Relaxed structures: WMoCuAl5

One point defect at a time was put into WMoCuAl5: Cu vacancy; Cu-on-W antisite. The perfect cell has 32 atoms. Its lattice was held, and the atoms relaxed.

A neutral Cu-on-W antisite in WMoCuAl5 (P4/mmm), 32-atom cell, relaxed in PBEsol (GPAW):
{"group": "I4/mmm", "cell": {"a": 7.517, "c": 16.374}, "sites": [["Al", "8h", 0.2443, 0.2443, 0], ["Al", "16n", 0, 0.2472, 0.3706], ["Al", "16n", 0, 0.2552, 0.1314], ["Cu", "2a", 0, 0, 0], ["Cu", "4d", 0, 0.5, 0.25], ["Cu", "4e", 0, 0, 0.2442], ["Mo", "8f", 0.25, 0.25, 0.25], ["W", "2b", 0, 0, 0.5], ["W", "4c", 0, 0.5, 0]]}
